Relaxed structures: GeSi3

In GeSi3, a fraction x of the Ge atoms was replaced by C. Every composition used one cell of 8 atoms with 2 of these sites, and the atoms and the lattice relaxed.

GeSi3 (Cm), relaxed in r2SCAN (VASP):
{"group": "Cm", "cell": {"a": 13.969, "b": 3.884, "c": 6.404, "beta": 97.29}, "sites": [["Ge", "2a", 0.0543, 0, 0.8745], ["Ge", "2a", 0.2279, 0.5, 0.5841], ["Si", "2a", 0.0581, 0.5, 0.6502], ["Si", "2a", 0.2144, 0, 0.0579], ["Si", "2a", 0.2747, 0, 0.4112], ["Si", "2a", 0.2868, 0.5, 0.9471], ["Si", "2a", 0.441, 0, 0.3458], ["Si", "2a", 0.443, 0.5, 0.1291]]}

GeSi3 (Cm), relaxed in PBEsol (Quantum ESPRESSO):
{"group": "Cm", "cell": {"a": 13.938, "b": 3.88, "c": 6.395, "beta": 97.28}, "sites": [["Ge", "2a", 0.0538, 0, 0.8737], ["Ge", "2a", 0.228, 0.5, 0.5842], ["Si", "2a", 0.0583, 0.5, 0.6501], ["Si", "2a", 0.214, 0, 0.0575], ["Si", "2a", 0.2749, 0, 0.4109], ["Si", "2a", 0.2869, 0.5, 0.9478], ["Si", "2a", 0.441, 0, 0.3458], ["Si", "2a", 0.4431, 0.5, 0.1299]]}

GeSi3 (Cm), relaxed in LDA (CP2K):
{"group": "Cm", "cell": {"a": 13.813, "b": 3.843, "c": 6.339, "beta": 97.19}, "sites": [["Ge", "2a", 0.054, 0, 0.8739], ["Ge", "2a", 0.228, 0.5, 0.5841], ["Si", "2a", 0.0582, 0.5, 0.6504], ["Si", "2a", 0.2138, 0, 0.0581], ["Si", "2a", 0.2747, 0, 0.4115], ["Si", "2a", 0.2869, 0.5, 0.9468], ["Si", "2a", 0.4412, 0, 0.346], ["Si", "2a", 0.4433, 0.5, 0.1292]]}

GeCSi6 (Cm), relaxed in r2SCAN (VASP):
{"group": "Cm", "cell": {"a": 12.845, "b": 3.662, "c": 6.18, "beta": 95.68}, "sites": [["C", "2a", 0.0576, 0, 0.8879], ["Ge", "2a", 0.2221, 0.5, 0.5822], ["Si", "2a", 0.0519, 0.5, 0.7088], ["Si", "2a", 0.1985, 0, 0.0284], ["Si", "2a", 0.2638, 0, 0.3854], ["Si", "2a", 0.2943, 0.5, 0.9391], ["Si", "2a", 0.4477, 0, 0.3538], ["Si", "2a", 0.4641, 0.5, 0.1143]]}

GeCSi6 (Cm), relaxed in PBEsol (Quantum ESPRESSO):
{"group": "Cm", "cell": {"a": 12.801, "b": 3.644, "c": 6.164, "beta": 95.65}, "sites": [["C", "2a", 0.0566, 0, 0.8857], ["Ge", "2a", 0.221, 0.5, 0.582], ["Si", "2a", 0.051, 0.5, 0.7129], ["Si", "2a", 0.1975, 0, 0.0252], ["Si", "2a", 0.264, 0, 0.3824], ["Si", "2a", 0.2958, 0.5, 0.9392], ["Si", "2a", 0.4487, 0, 0.3563], ["Si", "2a", 0.4655, 0.5, 0.1163]]}

GeCSi6 (Cm), relaxed in LDA (CP2K):
{"group": "Cm", "cell": {"a": 12.691, "b": 3.614, "c": 6.118, "beta": 95.56}, "sites": [["C", "2a", 0.0572, 0, 0.8865], ["Ge", "2a", 0.2214, 0.5, 0.5818], ["Si", "2a", 0.0511, 0.5, 0.7114], ["Si", "2a", 0.1979, 0, 0.0272], ["Si", "2a", 0.2636, 0, 0.3841], ["Si", "2a", 0.2954, 0.5, 0.9379], ["Si", "2a", 0.4484, 0, 0.3556], ["Si", "2a", 0.4651, 0.5, 0.1154]]}

CSi3 (Cm), relaxed in r2SCAN (VASP):
{"group": "Cm", "cell": {"a": 12.555, "b": 3.378, "c": 5.699, "beta": 93.01}, "sites": [["C", "2a", 0.0644, 0, 0.8681], ["C", "2a", 0.2216, 0.5, 0.5949], ["Si", "2a", 0.0756, 0.5, 0.6867], ["Si", "2a", 0.1941, 0, 0.0601], ["Si", "2a", 0.2567, 0, 0.4453], ["Si", "2a", 0.2864, 0.5, 0.9039], ["Si", "2a", 0.4453, 0, 0.358], ["Si", "2a", 0.4559, 0.5, 0.083]]}

CSi3 (Cm), relaxed in PBEsol (Quantum ESPRESSO):
{"group": "Cm", "cell": {"a": 12.554, "b": 3.337, "c": 5.703, "beta": 92.72}, "sites": [["C", "2a", 0.0644, 0, 0.8667], ["C", "2a", 0.2218, 0.5, 0.5947], ["Si", "2a", 0.0761, 0.5, 0.6867], ["Si", "2a", 0.1922, 0, 0.0626], ["Si", "2a", 0.2571, 0, 0.4453], ["Si", "2a", 0.2874, 0.5, 0.9016], ["Si", "2a", 0.4453, 0, 0.361], ["Si", "2a", 0.4556, 0.5, 0.0814]]}

CSi3 (Cm), relaxed in LDA (CP2K):
{"group": "Cm", "cell": {"a": 12.454, "b": 3.311, "c": 5.659, "beta": 92.74}, "sites": [["C", "2a", 0.0646, 0, 0.8674], ["C", "2a", 0.2218, 0.5, 0.5952], ["Si", "2a", 0.0758, 0.5, 0.6863], ["Si", "2a", 0.1925, 0, 0.0626], ["Si", "2a", 0.257, 0, 0.4451], ["Si", "2a", 0.2874, 0.5, 0.9016], ["Si", "2a", 0.4453, 0, 0.3605], ["Si", "2a", 0.4556, 0.5, 0.0813]]}
